Relaxed structures: CaSnO3

In CaSnO3, one Ca atom in 8 was replaced by Na, Ag or Bi. All runs used one cell of 40 atoms, in which the atoms and the lattice relaxed.

Na substituting for Ca in CaSnO3 (R-3), 1 in 8, spin-polarized, relaxed in r2SCAN:
{"group": "R3", "cell": {"a": 10.985, "c": 15.378}, "sites": [["Ca", "3a", 0, 0, 0.1382], ["Ca", "9b", 0.1672, 0.3348, 0.1952], ["Ca", "9b", 0.1714, 0.8286, 0.4721], ["Na", "3a", 0, 0, 0.8655], ["O", "9b", 0.0096, 0.8157, 0.0758], ["O", "9b", 0.011, 0.3166, 0.0764], ["O", "9b", 0.021, 0.8615, 0.7404], ["O", "9b", 0.0273, 0.6765, 0.5908], ["O", "9b", 0.0273, 0.1755, 0.5899], ["O", "9b", 0.1442, 0.4686, 0.591], ["O", "9b", 0.1561, 0.0171, 0.2579], ["O", "9b", 0.1765, 0.1522, 0.4089], ["Sn", "3a", 0, 0, 0.3465], ["Sn", "3a", 0, 0, 0.6566], ["Sn", "9b", 0.1661, 0.3347, 0.678], ["Sn", "9b", 0.1664, 0.8323, 0.9879]]}

Na substituting for Ca in CaSnO3 (R-3), 1 in 8, spin-polarized, relaxed in PBEsol:
{"group": "R3", "cell": {"a": 10.99, "c": 15.316}, "sites": [["Ca", "3a", 0, 0, 0.1379], ["Ca", "9b", 0.1672, 0.3349, 0.1954], ["Ca", "9b", 0.1714, 0.8286, 0.4721], ["Na", "3a", 0, 0, 0.8665], ["O", "9b", 0.01, 0.8164, 0.0764], ["O", "9b", 0.0117, 0.3174, 0.0774], ["O", "9b", 0.0203, 0.861, 0.741], ["O", "9b", 0.0269, 0.1758, 0.5892], ["O", "9b", 0.0273, 0.6769, 0.5899], ["O", "9b", 0.1444, 0.4682, 0.5903], ["O", "9b", 0.1555, 0.0165, 0.2572], ["O", "9b", 0.177, 0.153, 0.4095], ["Sn", "3a", 0, 0, 0.347], ["Sn", "3a", 0, 0, 0.6561], ["Sn", "9b", 0.1658, 0.3346, 0.6783], ["Sn", "9b", 0.1664, 0.8324, 0.9875]]}

Na substituting for Ca in CaSnO3 (R-3), 1 in 8, spin-polarized, relaxed in r2SCAN+D3(BJ):
{"group": "R3", "cell": {"a": 10.958, "c": 15.296}, "sites": [["Ca", "3a", 0, 0, 0.1381], ["Ca", "9b", 0.1672, 0.3347, 0.1952], ["Ca", "9b", 0.1713, 0.8285, 0.472], ["Na", "3a", 0, 0, 0.8653], ["O", "9b", 0.0096, 0.8156, 0.0761], ["O", "9b", 0.0112, 0.3168, 0.0766], ["O", "9b", 0.0213, 0.8619, 0.741], ["O", "9b", 0.0273, 0.6767, 0.5906], ["O", "9b", 0.0273, 0.1756, 0.5897], ["O", "9b", 0.1447, 0.469, 0.5908], ["O", "9b", 0.1561, 0.0172, 0.2576], ["O", "9b", 0.1765, 0.1524, 0.4091], ["Sn", "3a", 0, 0, 0.3466], ["Sn", "3a", 0, 0, 0.6566], ["Sn", "9b", 0.1661, 0.3348, 0.6782], ["Sn", "9b", 0.1663, 0.8322, 0.9877]]}

Ag substituting for Ca in CaSnO3 (R-3), 1 in 8, spin-polarized, relaxed in r2SCAN:
{"group": "R3", "cell": {"a": 10.989, "c": 15.315}, "sites": [["Ag", "3a", 0, 0, 0.8618], ["Ca", "3a", 0, 0, 0.1372], ["Ca", "9b", 0.1669, 0.833, 0.1954], ["Ca", "9b", 0.17, 0.3403, 0.472], ["O", "9b", 0.0093, 0.8148, 0.0765], ["O", "9b", 0.011, 0.3162, 0.0753], ["O", "9b", 0.0197, 0.8618, 0.7417], ["O", "9b", 0.0273, 0.6779, 0.5912], ["O", "9b", 0.0274, 0.1771, 0.5908], ["O", "9b", 0.1491, 0.4744, 0.5906], ["O", "9b", 0.1573, 0.0187, 0.2573], ["O", "9b", 0.176, 0.1516, 0.4092], ["Sn", "3a", 0, 0, 0.3461], ["Sn", "3a", 0, 0, 0.6548], ["Sn", "9b", 0.1649, 0.8308, 0.988], ["Sn", "9b", 0.1665, 0.3348, 0.6787]]}

Ag substituting for Ca in CaSnO3 (R-3), 1 in 8, spin-polarized, relaxed in PBEsol:
{"group": "R3", "cell": {"a": 10.99, "c": 15.246}, "sites": [["Ag", "3a", 0, 0, 0.8614], ["Ca", "3a", 0, 0, 0.137], ["Ca", "9b", 0.1669, 0.3339, 0.1955], ["Ca", "9b", 0.1702, 0.3407, 0.472], ["O", "9b", 0.0098, 0.8153, 0.0773], ["O", "9b", 0.0117, 0.317, 0.0761], ["O", "9b", 0.0192, 0.8619, 0.7424], ["O", "9b", 0.027, 0.6786, 0.5906], ["O", "9b", 0.0273, 0.1777, 0.5901], ["O", "9b", 0.1501, 0.4751, 0.5898], ["O", "9b", 0.1569, 0.0182, 0.2565], ["O", "9b", 0.1765, 0.1524, 0.4099], ["Sn", "3a", 0, 0, 0.3466], ["Sn", "3a", 0, 0, 0.6543], ["Sn", "9b", 0.1648, 0.8307, 0.9876], ["Sn", "9b", 0.1665, 0.3351, 0.6792]]}

Ag substituting for Ca in CaSnO3 (R-3), 1 in 8, spin-polarized, relaxed in r2SCAN+D3(BJ):
{"group": "R3", "cell": {"a": 10.962, "c": 15.235}, "sites": [["Ag", "3a", 0, 0, 0.8618], ["Ca", "3a", 0, 0, 0.1371], ["Ca", "9b", 0.1669, 0.8331, 0.1954], ["Ca", "9b", 0.17, 0.3402, 0.4719], ["O", "9b", 0.0093, 0.8148, 0.0767], ["O", "9b", 0.0112, 0.3164, 0.0756], ["O", "9b", 0.0197, 0.8619, 0.742], ["O", "9b", 0.0273, 0.678, 0.591], ["O", "9b", 0.0274, 0.1772, 0.5906], ["O", "9b", 0.1493, 0.4746, 0.5904], ["O", "9b", 0.1573, 0.0187, 0.257], ["O", "9b", 0.176, 0.1517, 0.4094], ["Sn", "3a", 0, 0, 0.3463], ["Sn", "3a", 0, 0, 0.6546], ["Sn", "9b", 0.1648, 0.8308, 0.9878], ["Sn", "9b", 0.1665, 0.3348, 0.6789]]}

Bi substituting for Ca in CaSnO3 (R-3), 1 in 8, relaxed in r2SCAN:
{"group": "R3", "cell": {"a": 11.107, "c": 15.291}, "sites": [["Bi", "3a", 0, 0, 0.8656], ["Ca", "3a", 0, 0, 0.1382], ["Ca", "9b", 0.0016, 0.5011, 0.8633], ["Ca", "9b", 0.0055, 0.5014, 0.1367], ["O", "9b", 0.0101, 0.3147, 0.0754], ["O", "9b", 0.0107, 0.8177, 0.0749], ["O", "9b", 0.0132, 0.8591, 0.7425], ["O", "9b", 0.0275, 0.1777, 0.5912], ["O", "9b", 0.0289, 0.6772, 0.5903], ["O", "9b", 0.1437, 0.4679, 0.5883], ["O", "9b", 0.1558, 0.0172, 0.2579], ["O", "9b", 0.1768, 0.1475, 0.4106], ["Sn", "3a", 0, 0, 0.3465], ["Sn", "3a", 0, 0, 0.6511], ["Sn", "9b", 0.0007, 0.501, 0.347], ["Sn", "9b", 0.1669, 0.8313, 0.988]]}

Bi substituting for Ca in CaSnO3 (R-3), 1 in 8, relaxed in PBEsol:
{"group": "R3", "cell": {"a": 11.11, "c": 15.226}, "sites": [["Bi", "3a", 0, 0, 0.8643], ["Ca", "3a", 0, 0, 0.1382], ["Ca", "9b", 0.0018, 0.5012, 0.8634], ["Ca", "9b", 0.0056, 0.5014, 0.1367], ["O", "9b", 0.0106, 0.3154, 0.0762], ["O", "9b", 0.011, 0.8182, 0.0759], ["O", "9b", 0.0121, 0.8589, 0.743], ["O", "9b", 0.0273, 0.1784, 0.5905], ["O", "9b", 0.0288, 0.6779, 0.5897], ["O", "9b", 0.1442, 0.4679, 0.5877], ["O", "9b", 0.1554, 0.0166, 0.2572], ["O", "9b", 0.1773, 0.1482, 0.4115], ["Sn", "3a", 0, 0, 0.347], ["Sn", "3a", 0, 0, 0.65], ["Sn", "9b", 0.0005, 0.5008, 0.3475], ["Sn", "9b", 0.1667, 0.8311, 0.9876]]}

Bi substituting for Ca in CaSnO3 (R-3), 1 in 8, relaxed in r2SCAN+D3(BJ):
{"group": "R3", "cell": {"a": 11.08, "c": 15.208}, "sites": [["Bi", "3a", 0, 0, 0.8662], ["Ca", "3a", 0, 0, 0.1382], ["Ca", "9b", 0.0015, 0.5011, 0.8633], ["Ca", "9b", 0.0055, 0.5014, 0.1366], ["O", "9b", 0.0102, 0.3147, 0.0757], ["O", "9b", 0.0107, 0.8179, 0.0751], ["O", "9b", 0.0131, 0.8591, 0.7429], ["O", "9b", 0.0274, 0.1776, 0.591], ["O", "9b", 0.029, 0.6772, 0.59], ["O", "9b", 0.143, 0.4672, 0.5879], ["O", "9b", 0.1556, 0.017, 0.2577], ["O", "9b", 0.1769, 0.1475, 0.4109], ["Sn", "3a", 0, 0, 0.3467], ["Sn", "3a", 0, 0, 0.6511], ["Sn", "9b", 0.0007, 0.501, 0.3472], ["Sn", "9b", 0.167, 0.8313, 0.9878]]}
